Mg3Hg2S2Te3 (Cm)

This crystal was built from Cd3Hg2S2Te3 (Cm; itself made from CdTe by substitution) by replacing Cd by Mg.

How was it computed?
Structure relaxed by LDA in a DFT program. Also run on that structure: the hybrid HSE03. Relaxed separately: the machine-learned potential SevenNet-0.

Computing times, on virtual CPUs of a shared Intel Xeon (Granite Rapids) server
Method | k-points | One run
LDA | 6×6×4 | 3.2 min on 2 CPUs
r2SCAN | 6×6×4 | 4.3 min on 1 CPU
HSE03 | 3×3×3 | 6.6 min on 2 CPUs
SevenNet-0 | n/a | under 1 s on 1 CPU
One run is the wall time to compute the 10-atom cell from scratch, at fixed geometry with those k-points, plus any analysis of its bands, orbitals and charges, which differs between methods.

Spin-orbit coupling is left out of the properties listed below, though the crystal holds Hg and Te. The formation energy's elemental references include the S8 molecule.

Where are the atoms?
{"space_group": "Cm (No. 8)", "abc_angstrom": [22.687, 4.34, 5.961], "angles": [90, 105.11, 90], "sites": [["S", "2a", 0.4929, 0, 0.2549], ["S", "2a", 0.9057, 0, 0.648], ["Mg", "2a", 0.4115, 0, 0.4551], ["Mg", "2a", 0.2008, 0, 0.1726], ["Mg", "2a", 0.5877, 0, 0.5553], ["Te", "2a", 0.3112, 0, 0.0733], ["Te", "2a", 0.6985, 0, 0.4445], ["Te", "2a", 0.092, 0, 0.8375], ["Hg", "2a", 0.9915, 0, 0.0227], ["Hg", "2a", 0.8082, 0, 0.7861]]}

What does the calculation predict?
Property | Method and value
Band gap (eV) | LDA gives 0.55, HSE03 gives 1.35
Formation energy (eV/atom) | LDA gives −0.686, SevenNet-0 gives −0.668
Volume per atom (Å³) | LDA gives 28.33, SevenNet-0 gives 30.75
Bulk modulus (GPa) | SevenNet-0 gives 38
Harmonic-mean electron mass (m_e) | LDA gives 0.113
Harmonic-mean hole mass (m_e) | LDA gives 0.49

In LDA the gap is nearly direct; the valence edge is mainly Te p; the conduction edge is mainly Hg s and Mg s.

What is known of its stability?
At 0 K, SevenNet-0 finds no imaginary vibration in a supercell of 20 atoms.